Relaxed structures: MoGe

Biaxial strain was applied to MoGe in the (001) plane. Positive strain is tensile. The atoms and the rest of the lattice relaxed, so that the only stress is the imposed one.

MoGe (P213), -1% biaxial strain in the (001) plane, relaxed in PBE (VASP):
{"group": "P2_12_12_1", "cell": {"a": 4.95, "b": 4.95, "c": 5.033}, "sites": [["Ge", "4a", 0.0962, 0.0983, 0.0972], ["Mo", "4a", 0.1116, 0.6138, 0.8867]]}

MoGe (P213), +1% biaxial strain in the (001) plane, relaxed in PBE (VASP):
{"group": "P2_12_12_1", "cell": {"a": 4.97, "b": 5.051, "c": 5.051}, "sites": [["Ge", "4a", 0.0971, 0.098, 0.0962], ["Mo", "4a", 0.1134, 0.6151, 0.887]]}

MoGe (P213), +2% biaxial strain in the (001) plane, relaxed in PBE (VASP):
{"group": "P2_12_12_1", "cell": {"a": 4.94, "b": 5.101, "c": 5.101}, "sites": [["Ge", "4a", 0.0969, 0.0988, 0.0954], ["Mo", "4a", 0.1134, 0.6171, 0.8874]]}

MoGe (P213), +2% biaxial strain in the (001) plane, other dimensions held, relaxed in PBE (VASP):
{"group": "P2_12_12_1", "cell": {"a": 5.0, "b": 5.101, "c": 5.101}, "sites": [["Ge", "4a", 0.0971, 0.0978, 0.096], ["Mo", "4a", 0.1143, 0.6163, 0.8862]]}
